Relaxed structures: LaZnF5

One point defect at a time was put into LaZnF5: La vacancy; Cu interstitial; O interstitial. The perfect cell has 28 atoms. Its lattice was held, and the atoms relaxed.

LaZnF5 (C2/c), relaxed in r2SCAN:
{"group": "C2/c", "cell": {"a": 9.33, "b": 6.762, "c": 7.968, "beta": 115.22}, "sites": [["F", "4e", 0, 0.0861, 0.75], ["F", "8f", 0.0098, 0.304, 0.4688], ["F", "8f", 0.2308, 0.0207, 0.1179], ["La", "4e", 0, 0.4431, 0.75], ["Zn", "4a", 0, 0, 0]]}

LaZnF5 (C2/c), relaxed in PBEsol:
{"group": "C2/c", "cell": {"a": 9.287, "b": 6.761, "c": 7.934, "beta": 115.17}, "sites": [["F", "4e", 0, 0.0898, 0.75], ["F", "8f", 0.009, 0.3056, 0.4687], ["F", "8f", 0.2319, 0.0198, 0.1183], ["La", "4e", 0, 0.444, 0.75], ["Zn", "4a", 0, 0, 0]]}

LaZnF5 (C2/c), relaxed in r2SCAN+D3(BJ):
{"group": "C2/c", "cell": {"a": 9.315, "b": 6.745, "c": 7.947, "beta": 115.24}, "sites": [["F", "4e", 0, 0.0852, 0.75], ["F", "8f", 0.011, 0.3039, 0.469], ["F", "8f", 0.2308, 0.0219, 0.1183], ["La", "4e", 0, 0.4427, 0.75], ["Zn", "4a", 0, 0, 0]]}

A neutral La vacancy in LaZnF5 (C2/c), 28-atom cell, spin-polarized, relaxed in r2SCAN:
27
Lattice="0 -6.762 0 -1.2956 -3.381 -7.2034 9.3299 0 -0.0339" pbc="T T T"
F 3.233 -8.62 -7.135
Zn 3.352 -6.709 -7.134
F 7.804 -5.438 -7.063
F 0.303 -3.492 -6.483
F 5.139 -6.904 -6.405
La 7.192 -7.104 -5.432
F 2.527 -6.369 -5.415
F 7.192 -2.842 -5.432
F -0.085 -6.904 -4.425
F 4.751 -3.492 -4.348
F 6.58 -5.438 -3.802
Zn 1.702 -6.709 -3.696
F 1.821 -1.858 -3.695
Zn 6.391 -3.377 -3.592
F 6.216 -8.088 -3.412
F 1.307 -4.929 -3.144
F 8.091 -3.21 -2.833
F 3.376 -6.619 -2.739
F 5.604 -3.925 -1.879
La 0.931 -3.034 -1.89
F 0.746 -7.306 -1.748
La 5.418 -6.415 -1.737
F 2.974 -3.238 -0.888
F 7.588 -6.591 -0.828
F 5.043 -1.548 -0.484
F 0.133 -4.707 -0.215
Zn 9.288 -6.758 -0.07

A neutral La vacancy in LaZnF5 (C2/c), 28-atom cell, spin-polarized, relaxed in PBEsol:
27
Lattice="0 -6.7612 0 -1.2924 -3.3806 -7.1764 9.287 0 -0.0303" pbc="T T T"
F 3.223 -8.636 -7.117
Zn 3.334 -6.714 -7.119
F 7.766 -5.451 -7.042
F 0.307 -3.479 -6.453
F 5.118 -6.894 -6.36
La 7.157 -7.093 -5.409
F 2.513 -6.372 -5.394
F 7.157 -2.81 -5.409
F -0.092 -6.894 -4.427
F 4.72 -3.479 -4.334
F 6.547 -5.451 -3.776
Zn 1.693 -6.714 -3.668
F 1.804 -1.875 -3.67
Zn 6.353 -3.372 -3.574
F 6.205 -8.064 -3.394
F 1.303 -4.926 -3.106
F 8.053 -3.217 -2.806
F 3.394 -6.617 -2.748
F 5.559 -3.945 -1.852
La 0.913 -3.041 -1.878
F 0.76 -7.326 -1.759
La 5.406 -6.421 -1.733
F 2.925 -3.236 -0.863
F 7.553 -6.597 -0.835
F 5.016 -1.545 -0.505
F 0.114 -4.684 -0.217
Zn 9.253 -6.753 -0.067

A neutral La vacancy in LaZnF5 (C2/c), 28-atom cell, spin-polarized, relaxed in r2SCAN+D3(BJ):
27
Lattice="0 -6.7445 0 -1.2945 -3.3723 -7.1835 9.3151 0 -0.0326" pbc="T T T"
F 3.207 -8.599 -7.098
Zn 3.343 -6.694 -7.116
F 7.79 -5.421 -7.047
F 0.31 -3.489 -6.451
F 5.134 -6.902 -6.395
La 7.18 -7.085 -5.416
F 2.522 -6.342 -5.4
F 7.18 -2.838 -5.416
F -0.089 -6.902 -4.405
F 4.735 -3.489 -4.348
F 6.57 -5.421 -3.785
Zn 1.702 -6.694 -3.684
F 1.838 -1.855 -3.701
Zn 6.37 -3.368 -3.581
F 6.193 -8.067 -3.399
F 1.301 -4.912 -3.158
F 8.067 -3.198 -2.816
F 3.375 -6.596 -2.724
F 5.578 -3.911 -1.868
La 0.929 -3.024 -1.897
F 0.761 -7.283 -1.748
La 5.41 -6.396 -1.719
F 2.964 -3.224 -0.892
F 7.587 -6.57 -0.833
F 5.038 -1.54 -0.458
F 0.146 -4.695 -0.217
Zn 9.284 -6.741 -0.068

A neutral Cu interstitial in LaZnF5 (C2/c), 28-atom cell, spin-polarized, relaxed in r2SCAN:
29
Lattice="0 -6.762 0 -1.2956 -3.381 -7.2034 9.3299 0 -0.0339" pbc="T T T"
Zn 3.397 -6.732 -7.211
F 7.591 -5.378 -7.094
F 3.08 -8.848 -6.99
F 5.123 -6.978 -6.316
Cu 5.411 -3.351 -5.74
F -0.548 -2.721 -5.697
La 1.837 -3.714 -5.626
La 7.248 -7.248 -5.478
F 2.471 -6.08 -5.49
F -0.06 -6.368 -4.917
F 3.921 -3.708 -4.627
F 1.61 -1.901 -3.976
F 6.559 -5.555 -3.846
Zn 1.526 -6.622 -3.737
Zn 6.534 -3.411 -3.643
F 1.397 -4.591 -3.404
F 6.27 -8.052 -3.3
F 8.255 -3.194 -2.829
F 3.223 -6.699 -2.737
F 0.22 -7.173 -2.194
La 5.315 -6.367 -1.907
F 5.6 -3.979 -1.865
La 0.953 -2.801 -1.771
F 3 -3.478 -0.981
F 0.057 -4.647 -0.454
F 7.303 -6.461 -0.398
F 4.808 -1.31 -0.289
F 1.886 -0.914 -0.332
Zn 0.007 -6.725 -0.247

A neutral Cu interstitial in LaZnF5 (C2/c), 28-atom cell, spin-polarized, relaxed in PBEsol:
29
Lattice="0 -6.7612 0 -1.2924 -3.3806 -7.1764 9.287 0 -0.0303" pbc="T T T"
F 3.033 -8.85 -6.997
F 7.546 -5.399 -7.045
F 5.07 -6.999 -6.302
Cu 5.442 -3.332 -5.751
La 1.858 -3.682 -5.597
F -0.51 -2.722 -5.645
La 7.183 -7.246 -5.471
F 2.426 -6.039 -5.48
F -0.1 -6.452 -4.833
F 3.95 -3.666 -4.645
F 6.498 -5.561 -3.857
F 1.64 -1.905 -3.924
Zn 1.517 -6.612 -3.709
Zn 6.504 -3.418 -3.634
F 1.37 -4.565 -3.408
F 6.206 -8.05 -3.327
F 8.201 -3.184 -2.774
F 3.222 -6.651 -2.732
F 0.249 -7.184 -2.138
La 5.297 -6.373 -1.907
F 5.561 -4.005 -1.875
La 0.935 -2.798 -1.754
F 2.973 -3.47 -1.009
F 7.273 -6.468 -0.437
F 0.064 -4.639 -0.427
F 4.793 -1.303 -0.31
F 1.894 -0.958 -0.277
Zn 0.027 -6.735 -0.195
Zn 4.649 -3.339 -0.024

A neutral Cu interstitial in LaZnF5 (C2/c), 28-atom cell, spin-polarized, relaxed in r2SCAN+D3(BJ):
29
Lattice="0 -6.7445 0 -1.2945 -3.3723 -7.1835 9.3151 0 -0.0326" pbc="T T T"
Zn 3.4 -6.719 -7.187
F 7.572 -5.36 -7.076
F 3.076 -8.83 -6.961
F 5.126 -6.966 -6.292
Cu 5.385 -3.335 -5.721
F -0.55 -2.711 -5.679
La 1.824 -3.716 -5.609
La 7.249 -7.231 -5.456
F 2.484 -6.073 -5.466
F -0.047 -6.312 -4.93
F 3.905 -3.699 -4.599
F 1.597 -1.897 -3.975
F 6.557 -5.54 -3.833
Zn 1.52 -6.607 -3.728
Zn 6.524 -3.403 -3.638
F 1.403 -4.583 -3.382
F 6.269 -8.032 -3.282
F 8.247 -3.193 -2.828
F 3.213 -6.703 -2.724
F 0.2 -7.153 -2.203
La 5.301 -6.35 -1.903
F 5.593 -3.964 -1.857
La 0.954 -2.792 -1.766
F 2.996 -3.473 -0.968
F 0.055 -4.635 -0.457
F 7.284 -6.438 -0.396
Zn -0.003 -6.706 -0.251
F 4.802 -1.309 -0.283
F 1.878 -0.9 -0.345

A neutral O interstitial in LaZnF5 (C2/c), 28-atom cell, relaxed in r2SCAN:
29
Lattice="0 -6.762 0 -1.2956 -3.381 -7.2034 9.3299 0 -0.0339" pbc="T T T"
Zn -1.251 -3.38 -7.169
F 3.263 -8.907 -6.941
F 5.691 -5.768 -6.815
F -1.045 -5.438 -6.796
O 4.969 -6.94 -6.294
F 0.444 -3.128 -6.218
F 2.287 -6.232 -5.467
F 7.112 -2.812 -5.467
La 7.279 -7.16 -5.387
La 2.464 -3.821 -5.396
F 4.565 -3.634 -4.526
F -0.112 -7.168 -4.172
F 6.602 -5.476 -3.808
F 2.013 -2.092 -3.746
Zn 1.72 -6.79 -3.559
Zn 6.288 -3.421 -3.646
F 6.081 -8.123 -3.442
F 1.351 -4.74 -3.408
F 3.527 -6.482 -2.89
F 8.038 -3.212 -2.8
La 5.543 -6.449 -1.794
F 5.465 -4.029 -1.834
La 0.772 -2.983 -1.824
F 1.042 -7.34 -1.681
F 7.658 -6.901 -0.951
F 2.797 -3.551 -0.922
F -0.028 -4.688 -0.298
F 4.568 -1.393 -0.343
Zn 4.514 -3.46 -0.051

A neutral O interstitial in LaZnF5 (C2/c), 28-atom cell, relaxed in PBEsol:
29
Lattice="0 -6.7612 0 -1.2924 -3.3806 -7.1764 9.287 0 -0.0303" pbc="T T T"
Zn -1.258 -3.389 -7.147
F 3.256 -8.912 -6.913
F -1.074 -5.457 -6.795
F 5.647 -5.732 -6.721
O 4.952 -6.947 -6.283
F 0.462 -3.192 -6.235
La 7.227 -7.156 -5.372
F 2.303 -6.198 -5.436
La 2.464 -3.81 -5.377
F 7.102 -2.793 -5.428
F 4.542 -3.615 -4.5
F -0.113 -7.116 -4.225
F 6.565 -5.487 -3.793
F 1.966 -2.105 -3.747
Zn 1.702 -6.791 -3.554
Zn 6.27 -3.42 -3.624
F 6.071 -8.11 -3.418
F 1.373 -4.729 -3.389
F 3.496 -6.529 -2.847
F 8.015 -3.22 -2.763
La 5.506 -6.447 -1.792
F 5.435 -4.051 -1.835
La 0.783 -3.005 -1.812
F 0.978 -7.373 -1.706
F 7.58 -6.866 -0.906
F 2.792 -3.534 -0.908
F -0.004 -4.689 -0.285
F 4.56 -1.374 -0.338
Zn 4.506 -3.453 -0.045

A neutral O interstitial in LaZnF5 (C2/c), 28-atom cell, relaxed in r2SCAN+D3(BJ):
29
Lattice="0 -6.7445 0 -1.2945 -3.3723 -7.1835 9.3151 0 -0.0326" pbc="T T T"
Zn -1.245 -3.364 -7.145
F 3.245 -8.886 -6.921
F 5.709 -5.794 -6.864
F -1.018 -5.416 -6.755
O 4.966 -6.921 -6.278
F 0.429 -3.074 -6.169
F 2.269 -6.225 -5.451
F 7.079 -2.807 -5.462
La 7.275 -7.142 -5.366
La 2.446 -3.813 -5.379
F 4.551 -3.639 -4.526
F -0.116 -7.175 -4.122
F 6.598 -5.461 -3.796
F 2.029 -2.084 -3.724
Zn 6.266 -3.412 -3.639
Zn 1.723 -6.771 -3.539
F 6.053 -8.103 -3.437
F 1.33 -4.728 -3.395
F 3.533 -6.444 -2.89
F 8.019 -3.194 -2.805
La 5.542 -6.434 -1.782
F 5.454 -4.016 -1.828
La 0.76 -2.961 -1.82
F 1.077 -7.308 -1.652
F 7.667 -6.91 -0.973
F 2.783 -3.541 -0.922
F -0.044 -4.669 -0.307
F 4.562 -1.392 -0.338
Zn 4.501 -3.455 -0.048
